Relaxed structures: Ca2Nb2O7

In Ca2Nb2O7, one Nb atom in 8 was replaced by Zr or Ta. All runs used one cell of 44 atoms, in which the atoms and the lattice relaxed.

Zr substituting for Nb in Ca2Nb2O7 (Fd-3m), 1 in 8, spin-polarized, relaxed in PBEsol (VASP):
{"group": "P2/m", "cell": {"a": 7.37, "b": 7.372, "c": 10.428, "beta": 90.05}, "sites": [["Ca", "1a", 0, 0, 0], ["Ca", "1d", 0.5, 0, 0], ["Ca", "1f", 0, 0.5, 0.5], ["Ca", "1h", 0.5, 0.5, 0.5], ["Ca", "4o", 0.251, 0.2483, 0.2514], ["Nb", "1b", 0, 0.5, 0], ["Nb", "1e", 0.5, 0.5, 0], ["Nb", "1g", 0.5, 0, 0.5], ["Nb", "4o", 0.2478, 0.2498, 0.749], ["O", "2m", 0.2494, 0, 0.1239], ["O", "2m", 0.2513, 0, 0.8185], ["O", "2m", 0.2582, 0, 0.4234], ["O", "2n", 0.2499, 0.5, 0.0694], ["O", "2n", 0.2529, 0.5, 0.3759], ["O", "2n", 0.2575, 0.5, 0.684], ["O", "4o", 0.0514, 0.2067, 0.6297], ["O", "4o", 0.0583, 0.3061, 0.8773], ["O", "4o", 0.4397, 0.194, 0.6242], ["O", "4o", 0.4432, 0.3066, 0.8757], ["Zr", "1c", 0, 0, 0.5]]}

Ta substituting for Nb in Ca2Nb2O7 (Fd-3m), 1 in 8, relaxed in PBEsol (VASP):
{"group": "P2/m", "cell": {"a": 7.359, "b": 7.358, "c": 10.406, "beta": 90.01}, "sites": [["Ca", "1a", 0, 0, 0], ["Ca", "1d", 0.5, 0, 0], ["Ca", "1f", 0, 0.5, 0.5], ["Ca", "1h", 0.5, 0.5, 0.5], ["Ca", "4o", 0.2498, 0.2502, 0.2498], ["Nb", "1b", 0, 0.5, 0], ["Nb", "1c", 0, 0, 0.5], ["Nb", "1e", 0.5, 0.5, 0], ["Nb", "4o", 0.2499, 0.2501, 0.7501], ["O", "2m", 0.2497, 0, 0.432], ["O", "2m", 0.2499, 0, 0.8175], ["O", "2m", 0.25, 0, 0.1249], ["O", "2n", 0.2497, 0.5, 0.6826], ["O", "2n", 0.2498, 0.5, 0.375], ["O", "2n", 0.25, 0.5, 0.0676], ["O", "4o", 0.0574, 0.3074, 0.875], ["O", "4o", 0.0576, 0.1924, 0.625], ["O", "4o", 0.4425, 0.3074, 0.8751], ["O", "4o", 0.4428, 0.1931, 0.6252], ["Ta", "1g", 0.5, 0, 0.5]]}
